Trigonal ScGa2AlN4 from first principles

This crystal was built from ScIn2AlN4 (R-3m; itself made from ScN by substitution) by replacing In by Ga.

Structure relaxed by r2SCAN in the program VASP. Also run on that structure: the hybrid HSE06 (VASP).

Computing times, on virtual CPUs of a shared Intel Xeon server
Method | k-points | One run
r2SCAN (VASP) | 9×9×9 | 4.2 min on 1 CPU
SCAN (VASP) | 9×9×9 | 6.6 min on 1 CPU
OFR2 (VASP) | 9×9×9 | 2 min on 1 CPU
HSE06 (VASP) | 5×5×5 | 15 min on 16 CPUs
HSE12 (VASP) | 5×5×5 | 16 min on 16 CPUs
HSE06+BSE (VASP) | 9×9×9 | 80 min on 16 CPUs
One run is the wall time to compute the 8-atom cell from scratch, at fixed geometry with those k-points, plus any analysis of its bands, orbitals and charges, which differs between methods. The time of a method with +BSE in its name includes its semilocal bands and screening, but not the run whose gap it borrows.

A mobility here is the drift mobility that phonons alone allow, with no impurities, defects or alloy disorder; a Hall mobility can be 0.6 to 2 times that. It is from the Boltzmann equation at the r2SCAN geometry, with bands fitted to a separate HSE06 run and spin–orbit coupling added. The phonons and couplings are PBEsol's, as the program for them takes no meta-GGA. The phonons are adjusted to match the speeds of sound and zone-centre vibrations of r2SCAN (VASP), and PBEsol's permittivity is lowered by a rule tuned to measured ones. In tests with r2SCAN the mobility was 0.7 to 1.2 times the highest measured one for the purest crystals (Si, Ge, GaAs and InP). Across 33 crystals this ratio was typically 1.3, as it was with PBEsol, and between 0.8 and 5 in four cases out of five. A change of under about 10% can be numerical.

Property | Method and value
Band gap (eV) | r2SCAN gives 1.92, HSE06 gives 2.69
Formation energy (eV/atom) | r2SCAN gives −0.973
Volume per atom (Å³) | r2SCAN gives 9.64
Electron mobility at 300 K (mean over directions), in cm²/(V s) | r2SCAN gives 162

In r2SCAN the gap is indirect; the valence edge is mainly N p; the conduction edge is mainly Sc d. Excitons were added by the Bethe-Salpeter equation (HSE06+BSE, in VASP), on r2SCAN bands moved rigidly to the gap of HSE06. In tests, such excitons' binding energies lay 10 to 90% above those of published calculations. The ions are held still. In a polar crystal their screening weakens the real binding, at times severalfold if it is well under 1 eV. The equation's k-mesh and limited bands can put its refractive index 5% off, or 10% near the absorption edge. HSE06's gap is often 1 to 3 eV too narrow in a wide-gap crystal, and about 1 eV in a thin film, which puts the excitons too low by as much, and an index up to 15% too high. In HSE06+BSE, the lowest direct exciton's binding energy is 0.29 eV, the lowest bright exciton's energy is 3.15 eV and the mean refractive index at 589 nm is 2.71. The binding energy counts from the smallest direct gap, and that exciton is bright.

At 0 K, r2SCAN finds no imaginary vibration at the zone centre.

{"space_group": "R-3m (No. 166, hexagonal axes)", "abc_angstrom": [3.02, 3.02, 29.299], "angles": [90, 90, 120], "sites": [["N", "6c", 0, 0, 0.3784], ["N", "6c", 0, 0, 0.1279], ["Al", "3b", 0, 0, 0.5], ["Sc", "3a", 0, 0, 0], ["Ga", "6c", 0, 0, 0.2477]]}